Li2InO2F (P-3m1)

Li2InO2F was modelled from Li2AlO2F (P-3m1) by replacing Al by In.

How was it computed?
The geometry is from r2SCAN (VASP, 520 eV cutoff) under symmetry constraints. Single-point runs followed with the hybrid HSE06 (VASP). Values from PBEsol (VASP) follow a separate relaxation.

Computing times, on virtual CPUs of a shared AMD EPYC server
Method | k-points | One run
r2SCAN (VASP) | 11×11×4 | 3.2 min on 1 CPU
PBEsol (VASP) | 11×11×4 | 61 s on 1 CPU
TASK (VASP) | 11×11×4 | 5.4 min on 1 CPU
LAK (VASP) | 11×11×4 | 4.8 min on 2 CPUs
HSE06 (VASP) | 6×6×2 | 2.2 min on 8 CPUs
DSH (VASP) | 6×6×2 | 3.4 min on 6 CPUs
RPA@r2SCAN (VASP) | n/a | 23 min on 8 CPUs
HSE06+BSE (VASP) | 12×12×4 | 24 min on 16 CPUs
One run is the wall time to compute the 6-atom cell from scratch, at fixed geometry with those k-points, plus any analysis of its bands, orbitals and charges, which differs between methods. One run of DSH (VASP) leaves out the run for its permittivity. The time of a method with +BSE in its name includes its semilocal bands and screening, but not the run whose gap it borrows. The RPA's time for a cell covers about twenty starts of its program, on the primitive cell and several k-meshes, which count as one run.

What does the calculation predict?
Property | r2SCAN | HSE06 | PBEsol
Band gap (eV) | 3.69 | 4.62 | 2.97
Formation energy (eV/atom) | −2.357 | n/a | −2.168
Volume per atom (Å³) | 10.15 | n/a | 10.18
Mean static permittivity | n/a | n/a | 21.7
Bulk modulus (GPa) | n/a | n/a | 88
Harmonic-mean electron mass (m_e) | 0.499 | n/a | 0.468

In r2SCAN the gap is nearly direct; the valence edge is mainly O p; the conduction edge is mainly In s, O p and O s. The hybrid DSH in the program VASP disagrees on the band gap, giving 6.22 eV. Excitons were added by the Bethe-Salpeter equation (HSE06+BSE, in VASP), on PBEsol bands moved rigidly to the gap of HSE06. In tests, such excitons' binding energies lay up to 35% above those of published calculations. The ions are held still. In a polar crystal their screening weakens the real binding, at times severalfold if it is well under 1 eV. The equation's k-mesh and limited bands can put its refractive index 5% off, or 10% near the absorption edge. HSE06's gap is often 1 to 3 eV too narrow in a wide-gap crystal, and about 1 eV in a thin film, which puts the excitons too low by as much, and an index up to 15% too high. In HSE06+BSE, the lowest direct exciton's binding energy is 0.62 eV and the mean refractive index at 589 nm is 1.91. The binding energy counts from the smallest direct gap, and that exciton is dark or weak.

What is known of its stability?
At 0 K, PBEsol finds no imaginary vibration at the zone centre. The RPA's numerical error is about 5 meV per atom in a crystal with a clear gap and 15 in one without, or at times three times that, so it doesn't resolve smaller differences. In RPA@r2SCAN (VASP), at the r2SCAN geometry, this crystal's formation energy from the elements is −2.330 eV/atom.

Where are the atoms?
The crystal is trigonal (P-3m1). Its primitive cell in extended XYZ format, in Å:
6
Lattice="3.1235 0 0 -1.5618 2.705 0 0 0 7.2059" pbc="T T T"
Li 0 1.803 2.519
Li 1.562 0.902 4.687
O 0 1.803 5.983
O 1.562 0.902 1.223
F 0 0 3.603
In 0 0 0

Li has 3 F at 2.10 and 3 O at 2.22 Å; In has 6 O at 2.18 Å.